Relaxed structures: WMoSi4

Films of WMoSi4 with (010) faces were cut to different thicknesses. Each has the bulk's composition, and bare surfaces. Indices refer to the conventional cell of the ordered crystal (Cmmm). On the tetragonal axes of the simpler crystal in which Mo and W aren't told apart, (010) is of the type {001}. The in-plane lattice was held at the bulk's, and all atoms relaxed.

The (010) surface of WMoSi4 (Cmmm), 15.8 Å film, relaxed in PBE (VASP):
24
Lattice="4.5603 0 0 0 4.558 0 0 0 27.4229" pbc="T T F"
Si 0 0 6.602
Si 2.28 2.279 6.587
W 2.28 0 7.829
Mo 0 2.279 7.843
Si 0 0 9.121
Si 2.28 2.279 9.112
Si 2.28 0 10.423
Si 0 2.279 10.421
Mo 0 0 11.741
W 2.28 2.279 11.74
Si 2.28 0 13.036
Si 0 2.279 13.038
Si 0 0 14.385
Si 2.28 2.279 14.387
W 2.28 0 15.683
Mo 0 2.279 15.682
Si 0 0 17.002
Si 2.28 2.279 16.999
Si 2.28 0 18.311
Si 0 2.279 18.302
Mo 0 0 19.58
W 2.28 2.279 19.594
Si 2.28 0 20.836
Si 0 2.279 20.821
